Relaxed structures: WNbSi4

One point defect at a time was put into WNbSi4: W-on-Si antisite (next to 2 Nb, 5 Si and 3 W); W-on-Nb antisite; Si-on-W antisite. The perfect cell has 36 atoms. Its lattice was held, and the atoms relaxed.

A neutral W-on-Si antisite (next to 2 Nb, 5 Si and 3 W) in WNbSi4 (C2/m), 36-atom cell, relaxed in PBE (VASP):
36
Lattice="-1.8573 4.8814 -6.0568 1.8573 4.8814 6.0568 8.6688 0 0.0557" pbc="T T T"
Si 0.627 4.881 -5.054
Si 3.12 4.881 -4.045
Nb 1.24 3.276 -3
Nb 5.593 4.881 -2.987
Nb 1.24 6.487 -3
Si 3.712 3.272 -1.967
Si 3.712 6.491 -1.967
Si 8.017 4.881 -1.93
Si 1.873 1.613 -0.998
Si 6.173 3.243 -0.963
Si 6.173 6.52 -0.963
Si 1.873 8.15 -0.998
W 1.782 4.881 -0.784
W 4.346 1.602 0.014
W 4.347 4.881 0.027
W 4.346 8.161 0.014
W 8.617 3.198 0.054
W 8.617 6.564 0.054
Si 6.799 1.593 1.037
Si 2.535 3.159 1.045
Si 6.801 4.881 1.039
Si 2.535 6.604 1.045
Si 6.799 8.17 1.037
Si 0.627 1.614 1.997
Si 4.971 3.249 2.017
Si 0.632 4.881 1.966
Si 4.971 6.514 2.017
Si 0.627 8.149 1.997
Nb 7.437 3.246 3.044
Nb 3.098 4.881 3.026
Nb 7.437 6.516 3.044
Si 9.889 3.265 4.102
Si 5.582 4.881 4.061
Si 9.889 6.498 4.102
Si 8.043 4.881 5.074
W 1.868 4.881 6.043

A neutral W-on-Nb antisite in WNbSi4 (C2/m), 36-atom cell, relaxed in PBE (VASP):
{"group": "C2/m", "cell": {"a": 12.67, "b": 9.763, "c": 8.669, "beta": 107.42}, "sites": [["Nb", "2a", 0, 0, 0], ["Nb", "4g", 0, 0.3338, 0], ["Nb", "4h", 0, 0.1674, 0.5], ["Si", "4i", 0.0851, 0.5, 0.2519], ["Si", "4i", 0.0852, 0, 0.7512], ["Si", "4i", 0.1677, 0, 0.5014], ["Si", "4i", 0.1685, 0.5, 0.0018], ["Si", "8j", 0.0847, 0.3345, 0.7503], ["Si", "8j", 0.0854, 0.1665, 0.2519], ["Si", "8j", 0.1671, 0.3344, 0.5013], ["Si", "8j", 0.1682, 0.1664, 0.002], ["W", "2d", 0, 0.5, 0.5], ["W", "4i", 0.2496, 0.5, 0.7496], ["W", "8j", 0.25, 0.1667, 0.7493]]}

A neutral Si-on-W antisite in WNbSi4 (C2/m), 36-atom cell, relaxed in PBE (VASP):
{"group": "C2/m", "cell": {"a": 12.67, "b": 9.763, "c": 8.669, "beta": 107.42}, "sites": [["Nb", "4i", 0.2459, 0, 0.2474], ["Nb", "8j", 0.248, 0.1654, 0.7501], ["Si", "2a", 0, 0, 0], ["Si", "4i", 0.0827, 0.5, 0.2498], ["Si", "4i", 0.0828, 0, 0.7426], ["Si", "4i", 0.1633, 0, 0.4976], ["Si", "4i", 0.1659, 0.5, 0.997], ["Si", "8j", 0.0824, 0.3354, 0.7482], ["Si", "8j", 0.0845, 0.1751, 0.2538], ["Si", "8j", 0.1653, 0.3345, 0.4993], ["Si", "8j", 0.1669, 0.1739, 0.9995], ["W", "2d", 0, 0.5, 0.5], ["W", "4g", 0, 0.3357, 0], ["W", "4h", 0, 0.168, 0.5]]}
